Relaxed structures: Ni2GeSi

Films of Ni2GeSi with (010) faces were cut to different thicknesses. Each has the bulk's composition, and bare surfaces. Indices refer to the conventional cell of the ordered crystal (Pmn21). The in-plane lattice was held at the bulk's, and all atoms relaxed.

The (010) surface of Ni2GeSi (Pmn21), 5.3 Å film, relaxed in PBE (Quantum ESPRESSO):
8
Lattice="5.7242 0 0 0 3.3952 0 0 0 17.6634" pbc="T T F"
Ge 2.345 1.698 6.548
Ni 4.683 1.698 7.547
Ni 1.013 0 7.667
Si 3.407 0 8.395
Si 0.545 1.698 9.269
Ni 3.875 1.698 9.996
Ni 1.821 0 10.117
Ge 5.207 0 11.115
